Orthorhombic Zn5IrPd10 from first principles

Zn5IrPd10 was derived from Ir3Rh5 (P4/mmm) by replacing Rh by Pd, then relaxing it anew from a structure of space group Cmmm, then replacing 83.3% of the Ir by Zn in an ordered pattern.

How was it computed?
r2SCAN: meta-GGA DFT (VASP), gave the structure
PBEsol: plane-wave DFT (VASP), relaxed for itself
PET-MAD-S 1.6: machine-learned potential, relaxed for itself

Computing times, on virtual CPUs of a shared Intel Xeon server
Method | k-points | One run
r2SCAN (VASP) | 6×6×6 | 4.5 min on 16 CPUs
PBEsol (VASP) | 6×6×6 | 3 min on 6 CPUs
PET-MAD-S 1.6 | n/a | under 1 s on 1 CPU
One run is the wall time to compute the 16-atom cell from scratch, at fixed geometry with those k-points, plus any analysis of its bands, orbitals and charges, which differs between methods.

The density of states is a broadened average over interpolated bands, and can be 20% or more from the value at the Fermi level itself.

Where are the atoms?
The crystal is orthorhombic (Immm). Its primitive cell in extended XYZ format, in Å:
16
Lattice="4.0337 -3.5608 4.0255 4.0337 3.5608 4.0255 -4.0337 -3.5608 4.0255" pbc="T T T"
Pd 0 0 0
Pd 0 0 4.025
Pd -2.007 -1.842 4.025
Pd 6.041 -1.718 8.051
Pd 2.027 -1.718 8.051
Pd 2.007 -1.842 4.026
Pd 0 -5.236 6.009
Pd 4.034 -1.675 6.067
Pd 0 -1.886 6.009
Pd 4.034 1.675 6.067
Zn 0 -3.561 4.025
Zn 1.931 0 2.089
Zn 1.931 0 5.962
Zn 2.103 -3.561 6.114
Zn 2.103 -3.561 9.988
Ir 4.034 0 4.025

What does the calculation predict?
Method | Volume per atom (Å³) | Bulk modulus (GPa) | Density of states within 0.4 eV of E_F (states/eV per atom)
r2SCAN | 14.45 | n/a | 0.73
PBEsol | 14.13 | n/a | 0.81
PET-MAD-S 1.6 | 14.27 | 151 | n/a

It has no band gap in r2SCAN, and the states at the Fermi level are mainly Pd d and Ir d.

What is known of its stability?
At 0 K, PET-MAD-S 1.6 finds a vibration that is very soft or unstable.